Relaxed structures: Ga4AlSb5

Films of Ga4AlSb5 with (100) faces were cut to different thicknesses. Each has the bulk's composition, and bare surfaces. Indices refer to the conventional cell of the ordered crystal (Imm2). On the cubic axes of the simpler crystal in which Al and Ga aren't told apart, (100) is of the type {110}. The in-plane lattice was held at the bulk's, and all atoms relaxed.

The (100) surface of Ga4AlSb5 (Imm2), 4.4 Å film, relaxed in r2SCAN (VASP):
20
Lattice="6.137 0 0 0 21.7287 0 0 0 15.2025" pbc="T T F"
Sb 4.352 0 6.235
Sb 4.366 4.345 6.236
Sb 4.371 8.68 6.229
Sb 4.371 13.048 6.229
Sb 4.366 17.384 6.236
Ga 3.306 2.177 7.313
Ga 3.302 6.515 7.301
Al 3.316 10.864 7.314
Ga 3.302 15.214 7.301
Ga 3.306 19.552 7.313
Al 0.247 0 7.888
Ga 0.233 4.349 7.901
Ga 0.237 8.687 7.89
Ga 0.237 13.041 7.89
Ga 0.233 17.379 7.901
Sb 1.302 2.184 8.973
Sb 1.298 6.519 8.967
Sb 1.283 10.864 8.967
Sb 1.298 15.209 8.967
Sb 1.302 19.545 8.973

The (100) surface of Ga4AlSb5 (Imm2), 6.6 Å film, relaxed in r2SCAN (VASP):
30
Lattice="6.137 0 0 0 21.7287 0 0 0 17.405" pbc="T T F"
Sb 4.608 0 6.272
Sb 4.638 4.346 6.274
Sb 4.655 8.677 6.269
Sb 4.655 13.051 6.269
Sb 4.638 17.383 6.274
Ga 3.297 6.518 6.95
Ga 3.297 15.211 6.95
Ga 3.298 2.182 6.971
Al 3.32 10.864 6.959
Ga 3.298 19.547 6.971
Al 5.823 0 8.702
Sb 1.285 2.183 8.702
Ga 5.84 4.36 8.702
Sb 1.302 6.527 8.702
Ga 5.841 8.694 8.702
Sb 1.303 10.864 8.702
Ga 5.841 13.034 8.702
Sb 1.302 15.201 8.702
Ga 5.84 17.369 8.702
Sb 1.285 19.546 8.702
Ga 3.298 2.182 10.434
Al 3.32 10.864 10.446
Ga 3.298 19.547 10.434
Ga 3.297 6.518 10.455
Ga 3.297 15.211 10.455
Sb 4.608 0 11.133
Sb 4.638 4.346 11.131
Sb 4.655 8.677 11.136
Sb 4.655 13.051 11.136
Sb 4.638 17.383 11.131

The (100) surface of Ga4AlSb5 (Imm2), 8.8 Å film, relaxed in r2SCAN (VASP):
40
Lattice="6.137 0 0 0 21.7287 0 0 0 19.6074" pbc="T T F"
Sb 4.605 0 6.232
Sb 4.641 4.35 6.258
Sb 4.654 8.678 6.26
Sb 4.654 13.051 6.26
Sb 4.641 17.378 6.258
Ga 3.37 2.181 7.067
Ga 3.367 6.519 7.068
Al 3.387 10.864 7.077
Ga 3.367 15.21 7.068
Ga 3.37 19.547 7.067
Al 5.942 0 8.563
Ga 5.967 4.353 8.59
Ga 5.959 8.689 8.6
Ga 5.959 13.04 8.6
Ga 5.967 17.375 8.59
Sb 1.371 2.177 8.775
Sb 1.376 6.523 8.789
Sb 1.37 10.864 8.79
Sb 1.376 15.206 8.789
Sb 1.371 19.552 8.775
Sb 4.438 0 10.818
Sb 4.445 4.342 10.818
Sb 4.439 8.688 10.832
Sb 4.439 13.041 10.832
Sb 4.445 17.387 10.818
Ga 2.891 2.175 11.008
Ga 2.898 6.511 11.018
Al 2.873 10.864 11.044
Ga 2.898 15.218 11.018
Ga 2.891 19.553 11.008
Al 0.319 0 12.531
Ga 0.298 4.346 12.539
Ga 0.301 8.683 12.54
Ga 0.301 13.046 12.54
Ga 0.298 17.383 12.539
Sb 1.585 2.186 13.348
Sb 1.572 6.514 13.35
Sb 1.572 15.215 13.35
Sb 1.585 19.542 13.348
Sb 1.537 10.864 13.376
